Relaxed structures: MgGa2Te4

In MgGa2Te4, every Mg atom was replaced by Zn or Cd. Each began in the structure of MgGa2Te4, and the atoms and the lattice relaxed within its symmetry.

MgGa2Te4 (I-4), relaxed in r2SCAN:
{"group": "I-4", "cell": {"a": 6.216, "c": 11.836}, "sites": [["Ga", "2b", 0, 0, 0.5], ["Ga", "2d", 0, 0.5, 0.75], ["Mg", "2a", 0, 0, 0], ["Te", "8g", 0.23, 0.2458, 0.3643]]}

ZnGa2Te4 (I-4), relaxed in r2SCAN:
{"group": "I-4", "cell": {"a": 6.018, "c": 11.901}, "sites": [["Ga", "2b", 0, 0, 0.5], ["Ga", "2d", 0, 0.5, 0.75], ["Te", "8g", 0.235, 0.2618, 0.3675], ["Zn", "2a", 0, 0, 0]]}

CdGa2Te4 (I-4), relaxed in r2SCAN:
{"group": "I-4", "cell": {"a": 6.221, "c": 11.87}, "sites": [["Cd", "2a", 0, 0, 0], ["Ga", "2b", 0, 0, 0.5], ["Ga", "2d", 0, 0.5, 0.75], ["Te", "8g", 0.2267, 0.2447, 0.3627]]}

CdGa2Te4 (I-4), held on the lattice of MgGa2Te4, relaxed in r2SCAN:
{"group": "I-4", "cell": {"a": 6.216, "c": 11.834}, "sites": [["Cd", "2a", 0, 0, 0], ["Ga", "2b", 0, 0, 0.5], ["Ga", "2d", 0, 0.5, 0.75], ["Te", "8g", 0.2263, 0.2451, 0.3625]]}

CdGa2Te4 (I-4), held on the lattice of MgGa2Te4, relaxed in PBEsol:
{"group": "I-4", "cell": {"a": 6.119, "c": 11.751}, "sites": [["Cd", "2a", 0, 0, 0], ["Ga", "2b", 0, 0, 0.5], ["Ga", "2d", 0, 0.5, 0.75], ["Te", "8g", 0.221, 0.2529, 0.3602]]}
